Relaxed structures: TiPdAu2

In TiPdAu2, every Au atom was replaced by Cu, Zn or Ag. Each began in the structure of TiPdAu2, and the atoms and the lattice relaxed within its symmetry.

TiPdCu2 (Pmmn), relaxed in PBEsol:
{"group": "Pmmn", "origin": 2, "cell": {"a": 4.401, "b": 5.177, "c": 4.626}, "sites": [["Cu", "4e", 0.25, 0.5026, 0.649], ["Pd", "2b", 0.25, 0.75, 0.1566], ["Ti", "2a", 0.25, 0.25, 0.1498]]}

TiPdZn2 (Pmmn), relaxed in PBEsol:
{"group": "Pmmn", "origin": 2, "cell": {"a": 4.357, "b": 5.896, "c": 4.416}, "sites": [["Pd", "2b", 0.25, 0.75, 0.1842], ["Ti", "2a", 0.25, 0.25, 0.1752], ["Zn", "4e", 0.25, 0.5038, 0.6808]]}

TiPdAg2 (Pmmn), relaxed in PBEsol:
{"group": "Pmmn", "origin": 2, "cell": {"a": 4.664, "b": 5.374, "c": 5.011}, "sites": [["Ag", "4e", 0.25, 0.501, 0.6472], ["Pd", "2b", 0.25, 0.75, 0.1389], ["Ti", "2a", 0.25, 0.25, 0.1332]]}

TiPdCu2 (Pmmn), held on the lattice of TiPdAu2, relaxed in r2SCAN:
{"group": "Pmmn", "origin": 2, "cell": {"a": 4.73, "b": 5.483, "c": 4.97}, "sites": [["Cu", "4e", 0.25, 0.5051, 0.6422], ["Pd", "2b", 0.25, 0.75, 0.1465], ["Ti", "2a", 0.25, 0.25, 0.1324]]}

TiPdCu2 (Pmmn), held on the lattice of TiPdAu2, relaxed in PBEsol:
{"group": "Pmmn", "origin": 2, "cell": {"a": 4.689, "b": 5.448, "c": 4.932}, "sites": [["Cu", "4e", 0.25, 0.5048, 0.6454], ["Pd", "2b", 0.25, 0.75, 0.1492], ["Ti", "2a", 0.25, 0.25, 0.1355]]}
